Zr3Ti3C2N4 (Pmm2)

The starting structure is that of TiN (Fm-3m), with 1/2 of the Ti replaced by Zr and 1/3 of the N replaced by C in one ordered arrangement.

Method
VASP relaxed the cell in r2SCAN, with PBE PAW potentials (C, N, Ti_sv, Zr_sv), a 520 eV cutoff, Gaussian smearing of 0.1 eV. That geometry also served for the hybrid HSE06 (VASP). A copy was also relaxed with PBEsol (Quantum ESPRESSO) and the machine-learned potential PET-OMAD-S.

Computing times, on virtual CPUs of a shared AMD EPYC server
Method | k-points | One run
r2SCAN (VASP) | 10×7×3 | not given
PBEsol (Quantum ESPRESSO) | 10×7×3 | 1.9 min on 8 CPUs
OFR2 (VASP) | 10×7×3 | not given
SCAN (VASP) | 10×7×3 | not given
HSE06 (VASP) | 10×8×4 | not given
PET-OMAD-S | n/a | under 1 s on 1 CPU
One run is the wall time to compute the 12-atom cell from scratch, at fixed geometry with those k-points, plus any analysis of its bands, orbitals and charges, which differs between methods. HSE06 (VASP) takes its exact exchange from every second k-point along each axis.

The formation energy's elemental references include diamond-cubic C. HSE06 tends to make a metal's bands too wide and its moments too large, so a GGA is often nearer to measurement. The density of states is a broadened average over interpolated bands, and can be 20% or more from the value at the Fermi level itself.

Structure
The crystal is orthorhombic (Pmm2). Its primitive cell in extended XYZ format, in Å:
12
Lattice="0 3.1534 0 4.4776 0 0 0 0 -9.4738" pbc="T T T"
C 2.239 0 -9.366
C 2.239 0 -3.284
N 0 1.577 -1.658
N 0 1.577 -4.673
N 2.239 0 -6.3
N 0 1.577 -7.858
Ti 0 0 -3.222
Ti 2.239 1.577 -4.698
Ti 2.239 1.577 -7.908
Zr 0 0 -9.455
Zr 2.239 1.577 -1.628
Zr 0 0 -6.266

Stability
At 0 K, PET-OMAD-S finds no imaginary vibration in a supercell of 48 atoms.

Properties
Method | Formation energy (eV/atom) | Volume per atom (Å³) | Bulk modulus (GPa) | Density of states within 0.4 eV of E_F (states/eV per atom)
r2SCAN | −1.650 | 11.15 | n/a | 0.33
HSE06 | n/a | n/a | n/a | 0.26
PBEsol | −1.588 | 10.86 | n/a | 0.33
PET-OMAD-S | −1.610 | 10.84 | 241 | n/a

It has no band gap in r2SCAN, and the states at the Fermi level are mainly Ti d and Zr d. It has none in HSE06 either.